Relaxed structures: AuCu3

One point defect at a time was put into AuCu3: Cu vacancy; Au vacancy; Cu-on-Au antisite. The perfect cell has 24 atoms. Its lattice was held, and the atoms relaxed.

AuCu3 (P63/mmc), relaxed in r2SCAN:
{"group": "P6_3/mmc", "cell": {"a": 5.295, "c": 4.289}, "sites": [["Au", "2c", "1/3", "2/3", 0.25], ["Cu", "6h", 0.1608, 0.3216, 0.75]]}

AuCu3 (P63/mmc), relaxed in PBEsol:
{"group": "P6_3/mmc", "cell": {"a": 5.258, "c": 4.275}, "sites": [["Au", "2d", "1/3", "2/3", 0.75], ["Cu", "6h", 0.1615, 0.3229, 0.25]]}

A neutral Cu vacancy in AuCu3 (P63/mmc), 24-atom cell, relaxed in r2SCAN:
23
Lattice="2.6474 -4.5854 -4.2895 -5.2947 0 -4.2895 2.6474 4.5854 -4.2895" pbc="T T T"
Cu -1.286 -0.73 -9.653
Cu 0.003 1.47 -9.659
Cu 1.278 -0.722 -9.65
Cu -1.391 -3.88 -7.509
Au -2.585 -1.535 -7.502
Au 2.585 -1.535 -7.512
Cu -1.275 0.725 -7.493
Cu 1.275 0.725 -7.521
Cu 3.998 0.738 -7.525
Au 0 3.037 -7.507
Cu -2.669 3.097 -7.491
Cu 2.647 -3.093 -5.362
Au -0.002 -3.017 -5.425
Cu -4.009 -0.73 -5.367
Cu -1.278 -0.722 -5.363
Cu 1.286 -0.73 -5.36
Cu -0.003 1.47 -5.354
Au 2.647 1.533 -5.362
Cu 1.361 3.856 -5.357
Au -2.646 1.569 -5.298
Cu 0.022 -1.488 -3.233
Cu -1.256 0.705 -3.215
Cu 1.297 0.738 -3.199

A neutral Cu vacancy in AuCu3 (P63/mmc), 24-atom cell, relaxed in PBEsol:
23
Lattice="2.6291 -4.5537 -4.2748 -5.2581 0 -4.2748 2.6291 4.5537 -4.2748" pbc="T T T"
Cu -1.282 -0.726 -9.622
Cu 1.275 -0.717 -9.617
Cu 0.003 1.469 -9.627
Cu -1.375 -3.853 -7.484
Au -2.565 -1.528 -7.478
Au 2.565 -1.528 -7.483
Cu -1.272 0.722 -7.465
Cu 1.272 0.722 -7.496
Cu 3.963 0.734 -7.501
Au 0 3.014 -7.481
Cu -2.652 3.067 -7.466
Au -0.002 -2.993 -5.411
Cu -3.973 -0.728 -5.35
Cu 2.629 -3.069 -5.343
Cu -1.275 -0.717 -5.345
Cu 1.282 -0.726 -5.34
Cu -0.003 1.469 -5.335
Au 2.629 1.524 -5.343
Au -2.627 1.56 -5.276
Cu 1.344 3.825 -5.337
Cu 0.023 -1.486 -3.221
Cu -1.254 0.7 -3.203
Cu 1.295 0.734 -3.186

A neutral Au vacancy in AuCu3 (P63/mmc), 24-atom cell, relaxed in r2SCAN:
{"group": "R32", "cell": {"a": 9.171, "c": 12.868}, "sites": [["Au", "6c", 0, 0, 0.3329], ["Au", "9e", 0, 0.335, 0.5], ["Cu", "9d", 0, 0.5089, 0], ["Cu", "9e", 0, 0.8248, 0.5], ["Cu", "18f", 0.0004, 0.8317, 0.8373], ["Cu", "18f", 0.0068, 0.5084, 0.6667]]}

A neutral Au vacancy in AuCu3 (P63/mmc), 24-atom cell, relaxed in PBEsol:
{"group": "R32", "cell": {"a": 9.107, "c": 12.824}, "sites": [["Au", "6c", 0, 0, 0.3327], ["Au", "9e", 0, 0.3346, 0.5], ["Cu", "9d", 0, 0.5079, 0], ["Cu", "9e", 0, 0.8258, 0.5], ["Cu", "18f", 0.0005, 0.8323, 0.8373], ["Cu", "18f", 0.0067, 0.5077, 0.6665]]}

A neutral Cu-on-Au antisite in AuCu3 (P63/mmc), 24-atom cell, relaxed in r2SCAN:
{"group": "R32", "cell": {"a": 9.171, "c": 12.868}, "sites": [["Au", "6c", 0, 0, 0.3338], ["Au", "9e", 0, 0.333, 0.5], ["Cu", "3a", 0, 0, 0], ["Cu", "9d", 0, 0.5089, 0], ["Cu", "9e", 0, 0.8248, 0.5], ["Cu", "18f", 0.001, 0.8329, 0.8369], ["Cu", "18f", 0.007, 0.5082, 0.6665]]}

A neutral Cu-on-Au antisite in AuCu3 (P63/mmc), 24-atom cell, relaxed in PBEsol:
{"group": "R32", "cell": {"a": 9.107, "c": 12.824}, "sites": [["Au", "6c", 0, 0, 0.3334], ["Au", "9e", 0, 0.333, 0.5], ["Cu", "3a", 0, 0, 0], ["Cu", "9d", 0, 0.5078, 0], ["Cu", "9e", 0, 0.8261, 0.5], ["Cu", "18f", 0.0008, 0.8328, 0.8368], ["Cu", "18f", 0.0064, 0.5074, 0.6664]]}
